Relaxed structures: In3Al2GaAs3Sb3

The amount of Ge in In3Al2GaAs3Sb3 was varied, by putting it in place of one In atom (site 2 of 2) in cells of 36 and 24 atoms. In each cell the atoms and the lattice relaxed.

In3Al2GaAs3Sb3 (Cm), relaxed in r2SCAN (VASP):
{"group": "Cm", "cell": {"a": 7.484, "b": 12.96, "c": 7.563, "beta": 109.27}, "sites": [["Al", "4b", 0.3697, 0.1666, 0.609], ["As", "2a", 0.0043, 0.5, 0.5136], ["As", "4b", 0.0048, 0.167, 0.5133], ["Ga", "2a", 0.3719, 0.5, 0.614], ["In", "2a", 0.3829, 0, 0.1435], ["In", "4b", 0.3798, 0.3331, 0.1431], ["Sb", "2a", 0.4955, 0.5, 0.9851], ["Sb", "4b", 0.4933, 0.1669, 0.9815]]}

In3Al2GaAs3Sb3 (Cm), relaxed in PBE (VASP):
{"group": "Cm", "cell": {"a": 7.572, "b": 13.111, "c": 7.646, "beta": 109.29}, "sites": [["Al", "4b", 0.3695, 0.1666, 0.6084], ["As", "2a", 0.0031, 0.5, 0.514], ["As", "4b", 0.0055, 0.1676, 0.5141], ["Ga", "2a", 0.371, 0.5, 0.6132], ["In", "2a", 0.3824, 0, 0.1436], ["In", "4b", 0.3805, 0.3326, 0.1435], ["Sb", "2a", 0.4951, 0.5, 0.9854], ["Sb", "4b", 0.4937, 0.1666, 0.9809]]}

In3Al2GaAs3Sb3 (Cm), relaxed in PBE+D3 (CP2K):
{"group": "Cm", "cell": {"a": 7.539, "b": 13.052, "c": 7.61, "beta": 109.31}, "sites": [["Al", "4b", 0.3701, 0.1664, 0.6082], ["As", "2a", 0.0049, 0.5, 0.5149], ["As", "4b", 0.0064, 0.1679, 0.5138], ["Ga", "2a", 0.3742, 0.5, 0.6131], ["In", "2a", 0.3814, 0, 0.1448], ["In", "4b", 0.3791, 0.3325, 0.1433], ["Sb", "2a", 0.4942, 0.5, 0.9857], ["Sb", "4b", 0.4921, 0.1664, 0.9805]]}

Ge substituting for In (site 2 of 2) in In3Al2GaAs3Sb3 (Cm), 11.1% Ge, relaxed in r2SCAN (VASP):
36
Lattice="-2.1524 -6.2359 7.102 4.3243 4.982 7.102 -8.6371 4.9866 7.0918" pbc="T T T"
As -2.164 -1.268 3.646
As 0.016 2.508 3.646
As -4.334 2.502 3.652
Ga -2.156 1.245 4.336
Sb -2.149 1.241 7.002
Sb -6.47 1.331 7.027
Sb -4.388 4.937 7.027
In -2.12 -3.724 8.112
In 0.014 -0.008 8.145
Ge -6.479 3.74 8.069
In 2.165 3.698 8.112
In -4.309 0.005 8.158
In -2.159 3.73 8.158
As -6.479 3.741 10.598
As -8.623 0 10.75
As -4.324 -0.031 10.798
As 0.007 -0.004 10.787
As -2.135 3.761 10.798
As -4.311 7.468 10.75
Al -6.505 -1.271 11.426
Al -2.146 -1.251 11.426
Al -8.645 2.492 11.355
Ga -4.301 2.483 11.404
Al 0.01 2.484 11.426
Al -6.481 6.241 11.355
Al -2.152 6.269 11.426
Sb -8.612 2.513 14.021
Sb -6.482 6.201 14.021
Sb -2.151 -1.255 14.084
Sb -4.319 2.493 14.061
Sb 0.011 2.49 14.084
In -6.491 1.249 15.217
In -2.155 1.244 15.217
In -4.327 4.997 15.217
Ga -6.445 3.721 18.537
Sb -6.39 3.689 21.229

Ge substituting for In (site 2 of 2) in In3Al2GaAs3Sb3 (Cm), 11.1% Ge, relaxed in PBE (VASP):
36
Lattice="-2.1797 -6.3106 7.1748 4.3753 5.043 7.1748 -8.7403 5.0462 7.1664" pbc="T T T"
As -2.192 -1.29 3.686
As -4.39 2.534 3.691
As 0.021 2.543 3.686
Ga -2.181 1.259 4.386
Sb -2.176 1.256 7.087
Sb -8.67 5.006 7.114
Ge -6.554 3.784 8.146
In -2.142 -3.76 8.193
In -4.363 -0.001 8.243
In 0.015 -0.009 8.229
In 2.185 3.735 8.193
In -2.181 3.779 8.243
As -6.564 3.79 10.704
As -8.723 0.004 10.864
As -4.378 -0.038 10.913
As 0.002 -0.001 10.902
As -2.156 3.811 10.913
As -4.365 7.553 10.864
Al -6.585 -1.286 11.542
Al -2.173 -1.266 11.543
Al -8.75 2.522 11.467
Ga -4.357 2.515 11.52
Al 0.01 2.515 11.543
Al -6.559 6.317 11.467
Al -2.178 6.346 11.542
Sb -2.177 -1.267 14.226
Sb -8.713 2.547 14.16
Sb -4.374 2.525 14.211
Sb 0.009 2.519 14.226
Sb -6.562 6.272 14.16
Sb -6.615 -1.312 14.272
Sb -2.171 6.385 14.272
In -6.573 1.264 15.372
In -2.182 1.26 15.37
In -4.381 5.061 15.372
Ga -6.524 3.767 18.739

Ge substituting for In (site 2 of 2) in In3Al2GaAs3Sb3 (Cm), 16.7% Ge, relaxed in r2SCAN (VASP):
24
Lattice="6.4618 -3.7307 0.0138 4.3162 4.9625 7.1178 -2.1395 -6.2192 7.1178" pbc="T T T"
Ge 2.166 -1.251 0.999
As 2.155 -1.244 3.546
As 4.299 -5.003 3.706
As 6.483 -1.222 3.706
Al 0.005 -2.491 4.301
Ga 4.32 -2.494 4.336
Al 2.16 1.241 4.301
Sb 2.11 -6.295 7.039
Sb -0.005 -2.481 6.964
Sb 4.291 -2.477 6.994
Sb 2.146 1.245 6.964
Sb 6.507 1.32 7.039
In 2.132 -3.75 8.15
In 4.314 0.029 8.15
In 4.338 -7.488 8.187
In 6.456 -3.727 8.152
In 8.654 -0.012 8.187
As 2.174 -3.757 10.788
As 6.467 -3.734 10.796
As 4.341 -0.004 10.788
Al 4.331 -4.941 11.461
Ga 2.19 -1.264 11.464
Al 6.444 -1.28 11.461
Sb 2.278 -1.315 14.157

Ge substituting for In (site 2 of 2) in In3Al2GaAs3Sb3 (Cm), 16.7% Ge, relaxed in PBE (VASP):
24
Lattice="6.5417 -3.7769 0.0128 4.3688 5.0248 7.1879 -2.1672 -6.2959 7.1879" pbc="T T T"
Ge 2.19 -1.265 1
As 2.172 -1.254 3.57
As 4.348 -5.076 3.748
As 6.57 -1.227 3.748
Al 0.003 -2.523 4.335
Al 2.187 1.259 4.335
Ga 4.373 -2.524 4.377
Sb -0.002 -2.508 7.025
Sb 2.171 1.256 7.025
Sb 2.138 -6.37 7.109
Sb 4.344 -2.508 7.071
Sb 6.586 1.334 7.109
In 2.155 -3.796 8.228
In 6.537 -3.774 8.229
In 4.365 0.031 8.228
In 4.397 -7.569 8.269
In 8.754 -0.023 8.269
As 2.2 -3.809 10.897
As 6.545 -3.779 10.905
As 4.398 -0.001 10.897
Al 4.386 -4.999 11.573
Ga 2.22 -1.282 11.585
Al 6.523 -1.299 11.573
Sb 2.293 -1.324 14.313

Ge substituting for In (site 2 of 2) in In3Al2GaAs3Sb3 (Cm), 16.7% Ge, relaxed in PBE+D3 (CP2K):
24
Lattice="6.5105 -3.7589 0.0123 4.35 5.0052 7.1463 -2.1596 -6.2698 7.1463" pbc="T T T"
Ge 2.176 -1.256 0.984
As 2.148 -1.24 3.547
As 4.324 -5.05 3.734
As 6.536 -1.22 3.734
Al 0 -2.509 4.319
Ga 4.33 -2.5 4.331
Al 2.173 1.255 4.319
Sb -0.003 -2.496 6.993
Sb 4.313 -2.49 7.021
Sb 2.16 1.251 6.993
Sb 2.136 -6.347 7.073
Sb 6.565 1.324 7.073
In 4.38 -7.551 8.228
In 2.146 -3.785 8.184
In 6.494 -3.749 8.183
In 4.351 0.034 8.184
In 8.729 -0.018 8.228
As 2.189 -3.802 10.837
As 6.512 -3.76 10.843
As 4.387 0.005 10.837
Al 4.368 -4.978 11.515
Ga 2.216 -1.28 11.474
Al 6.495 -1.293 11.515
Sb 2.281 -1.317 14.204
